NbMoAs4 (P2/c)

NbMoAs4 was modelled from NbAs2 (C2/m) by making a 2 + 2 superlattice of Nb and Mo (010) planes.

The geometry is from r2SCAN (our DFT code, 500 eV cutoff) under symmetry constraints. Values from PBEsol (our DFT code) and the machine-learned potential MACE-MPA-0 follow a separate relaxation.

Computing times, on virtual CPUs of a shared AMD EPYC server
Method | k-points | One run
r2SCAN (our DFT code) | 5×4×4 | 2.4 min on 2 CPUs
r2SCAN (VASP) | 5×4×4 | not given
PBEsol (our DFT code) | 5×4×4 | 1.7 min on 2 CPUs
mBEEF (VASP) | 5×4×4 | not given
r2SCAN (our DFT code, second run) | 5×4×4 | 88 s on 2 CPUs
MACE-MPA-0 | n/a | under 1 s on 1 CPU
PBEsol+DMFT (w2dynamics) | 6×6×4 | not given
One run is the wall time to compute the 24-atom cell from scratch, at fixed geometry with those k-points, plus any analysis of its bands, orbitals and charges, which differs between methods. DMFT's k-points and times are for primitive cells, which can have fewer atoms, and one run covers its bands and all the iterations of its loop.

The density of states is a broadened average over interpolated bands, and can be 20% or more from the value at the Fermi level itself.

Formation energy (eV/atom): r2SCAN gives −0.438, PBEsol gives −0.444, MACE-MPA-0 gives −0.394
Volume per atom (Å³): r2SCAN gives 17.63, PBEsol gives 17.16, MACE-MPA-0 gives 17.55
Bulk modulus (GPa): MACE-MPA-0 gives 144
Density of states within 0.4 eV of E_F (states/eV per atom): r2SCAN gives 0.36, PBEsol gives 0.39

It has no band gap in r2SCAN, and the states at the Fermi level are mainly Mo d and Nb d. Dynamical mean-field theory (PBEsol+DMFT in w2dynamics; U = 3.2 eV and J = 0.53 eV on Mo d; U = 3 eV and J = 0.48 eV on Nb d; a static U of 2 eV on As p) describes the paramagnet at 600 K. Such results depend on U and J, and some true Mott insulators stay metals. The paramagnet is a Fermi liquid. It has a mass enhancement of 1.1 and no large unscreened d moment.

At 0 K, MACE-MPA-0 finds no imaginary vibration in a supercell of 48 atoms.

{"space_group": "P2/c (No. 13)", "abc_angstrom": [7.728, 6.817, 9.22], "angles": [90, 119.42, 90], "sites": [["As", "4g", 0.4692, 0.3786, 0.1047], ["As", "4g", 0.4674, 0.1297, 0.6061], ["As", "4g", 0.1036, 0.6175, 0.1521], ["As", "4g", 0.1063, 0.1326, 0.1567], ["Mo", "4g", 0.198, 0.3798, 0.4042], ["Nb", "4g", 0.1967, 0.129, 0.9082]]}